Relaxed structures: KO3Br

Films of KO3Br with (11-20) faces were cut to different thicknesses. Each has the bulk's composition, and bare surfaces. The in-plane lattice was held at the bulk's, and all atoms relaxed.

KO3Br (R3m), relaxed in PBE:
{"group": "R3m", "cell": {"a": 6.049, "c": 8.87}, "sites": [["Br", "3a", 0, 0, 0.496], ["K", "3a", 0, 0, 0.0007], ["O", "9b", 0.1863, 0.3725, 0.2394]]}

The (11-20) surface of KO3Br (R3m), 9.1 Å film, relaxed in PBE:
15
Lattice="6.8677 -0.0278 0 -0.7516 4.5138 0 0 0 21.7275" pbc="T T F"
O 1.423 2.051 6.929
O 6.115 0.638 7.734
Br -0.083 2.206 7.655
K 3.328 0.228 8.008
O 0.28 2.612 9.248
O 3.749 2.717 9.534
K 6.608 -0.021 10.864
O 2.61 0.71 10.864
Br 2.768 2.392 10.864
O 3.749 2.717 12.194
O 0.28 2.612 12.479
K 3.328 0.228 13.72
O 6.115 0.638 13.993
Br -0.083 2.206 14.072
O 1.423 2.051 14.798

The (11-20) surface of KO3Br (R3m), 12.1 Å film, relaxed in PBE:
20
Lattice="6.8677 -0.0278 0 -0.7516 4.5138 0 0 0 24.7519" pbc="T T F"
O 1.565 1.767 6.803
Br 0.086 2.175 7.476
O 6.134 0.71 7.776
K 3.431 0.198 8.139
O 0.488 2.783 8.995
O 3.878 2.719 9.759
K 6.665 0.036 10.662
O 2.567 0.678 10.839
Br 2.764 2.347 10.974
O 0.162 2.578 12.336
O 3.596 2.564 12.416
Br 6.197 2.333 13.778
O 6.001 0.664 13.913
K 3.231 0.05 14.09
O 0.444 2.733 14.993
O 3.922 2.769 15.757
K -0.003 0.212 16.613
O 2.7 0.724 16.976
Br 3.52 2.161 17.276
O 4.999 1.753 17.949

The (11-20) surface of KO3Br (R3m), 15.1 Å film, relaxed in PBE:
25
Lattice="6.8677 -0.0278 0 -0.7516 4.5138 0 0 0 27.7764" pbc="T T F"
O 1.527 2.016 6.922
Br 0.015 2.167 7.638
O 6.216 0.598 7.714
K 3.429 0.185 8.01
O 0.366 2.572 9.234
O 3.857 2.68 9.544
K 6.715 -0.025 10.809
O 2.687 0.661 10.824
Br 2.868 2.337 10.867
O 3.842 2.63 12.207
O 0.438 2.649 12.554
K 3.291 0.055 13.888
O 6.116 0.636 13.888
Br 6.326 2.307 13.888
O 0.438 2.649 15.223
O 3.842 2.63 15.569
Br 2.868 2.337 16.91
K 6.715 -0.025 16.968
O 2.687 0.661 16.952
O 3.857 2.68 18.233
O 0.366 2.572 18.542
K 3.429 0.185 19.766
O 6.216 0.598 20.063
Br 0.015 2.167 20.139
O 1.527 2.016 20.854

The (11-20) surface of KO3Br (R3m), 18.1 Å film, relaxed in PBE:
30
Lattice="6.8677 -0.0278 0 -0.7516 4.5138 0 0 0 30.8008" pbc="T T F"
O 1.502 2.051 6.942
O 6.229 0.572 7.719
Br -0.003 2.155 7.679
K 3.425 0.18 7.98
O 0.36 2.52 9.283
O 3.856 2.663 9.485
O 2.728 0.653 10.82
Br 2.91 2.33 10.84
K 5.999 4.47 10.839
O 3.925 2.637 12.147
O 0.534 2.677 12.627
O 6.157 0.626 13.85
K 3.336 0.043 13.861
Br 6.361 2.297 13.905
O 0.407 2.599 15.294
O 3.841 2.585 15.507
K 6.77 0.03 16.94
Br 2.928 2.311 16.895
O 2.724 0.64 16.951
O 3.968 2.663 18.174
O 0.491 2.651 18.654
O 6.162 0.639 19.981
Br 6.344 2.316 19.961
K 2.565 4.484 19.962
O 0.422 2.677 21.316
O 3.793 2.506 21.517
K -0.009 0.194 22.82
O 2.795 0.586 23.082
Br 3.431 2.141 23.121
O 4.936 2.037 23.859
